Crystal record: Tl4CoO3 (C2/c)

The starting structure is that of Na4CoO3 (Cc), with Na replaced by Tl.

VASP relaxed the atoms and the lattice in PBE+U, with PBE PAW potentials (O, Co, Tl_d), a 520 eV cutoff, Gaussian smearing of 0.05 eV, U = 3.32 eV on Co d and 4×4×3 k-points along the computed cell's own vectors. r2SCAN was run once at that geometry, with no U, from the same starting spins. The spins are collinear and spin–orbit coupling is left out, so no moment has an orbital part. An atom's moment is the part within a sphere round it, so the atoms' moments needn't add up to the cell's. In a test, such moments on V to Ni lay typically 0.2 to 0.4 μB from measured ordered moments. In a test, a search of spin orders like the one below ended with antiparallel spins for three in four known antiferromagnets, and with parallel ones for seven in eight ferromagnets.

Computing times, on virtual CPUs of a shared server
Method | k-points | Work | Runs | Total CPU time
PBE+U (VASP) | 4×4×3 | 1 cell of 16 atoms, relaxed | 7 | 4.7 h
r2SCAN (VASP) | 4×4×3 | 1 cell of 16 atoms, fixed geometry | 1 | 84 min
A total includes any relaxation, mostly from another method's geometry, and further runs for band edges, spin states, other properties or references, whose cells and meshes can differ.

The atoms moved far, or the cell changed much in shape, as it relaxed. So its bonds may not be those of the starting structure. The PBE+U formation energy is against the pure elements, each relaxed by the same method but with no U on Co. It includes the fitted corrections of Wang et al. (2021) that the Materials Project uses: −0.687 eV for each O and −1.638 eV for each Co. In a test on known compounds, such values lay typically 0.05 eV per atom from measured enthalpies, and over 0.18 in one case of ten. It doesn't show whether the crystal is stable against other compounds.

The crystal is monoclinic (C2/c). Its 16-atom cell in JSON:
{"lattice_angstrom": [[6.6057, -3.1045, -1.9063], [6.6057, 3.1045, -1.9063], [-6.6028, 0.0, 11.3868]], "species": ["O", "O", "O", "O", "O", "O", "Co", "Co", "Tl", "Tl", "Tl", "Tl", "Tl", "Tl", "Tl", "Tl"], "fractional": [[0.6878, 0.69, 0.514], [0.2774, 0.4469, 0.6806], [0.0343, 0.0366, 0.8473], [0.0366, 0.0343, 0.3473], [0.4469, 0.2774, 0.1806], [0.69, 0.6878, 0.014], [0.7626, 0.9618, 0.1806], [0.9618, 0.7626, 0.6806], [0.2623, 0.9694, 0.0747], [0.3016, 0.6034, 0.3875], [0.4227, 0.121, 0.4738], [0.462, 0.755, 0.7866], [0.9694, 0.2623, 0.5747], [0.121, 0.4227, 0.9738], [0.6034, 0.3016, 0.8875], [0.755, 0.462, 0.2866]]}

Spin moments in μB, in the same order of atoms:
PBE+U: −0.12 −0.08 −0.12 0.12 0.08 0.12 2.56 −2.56 −0.01 0.00 0.00 0.01 0.01 0.00 0.00 −0.01
r2SCAN: −0.17 −0.11 −0.17 0.17 0.11 0.17 2.50 −2.50 −0.01 0.00 0.00 0.01 0.01 0.00 0.00 −0.01

Net spin moment of the 16-atom cell: PBE+U gives 0.00 μB, r2SCAN gives 0.00 μB
Formation energy: PBE+U gives −0.873 eV/atom
Volume: PBE+U gives 24.30 Å³ per atom

In PBE+U the state given has antiparallel spins that cancel, and a gap at the computed k-points. Its spins started with sizes of 4 μB on Co. The crystal was first relaxed from a start with parallel spins, and one other pattern of signs was then tried at that geometry. That lay 4 meV per atom of Co below the first state, so it was relaxed in its turn and is the one given. The first had parallel spins, with a net moment of 6.00 μB for this cell. So small a difference leaves the true order open. The relaxation kept the symmetry of the atoms and their starting spins. Any distortions of under 0.02 Å were then averaged out. The crystal started in the space group Cc and ended in C2/c. That change may belong to this one state at 0 K, and need not be seen in a sample.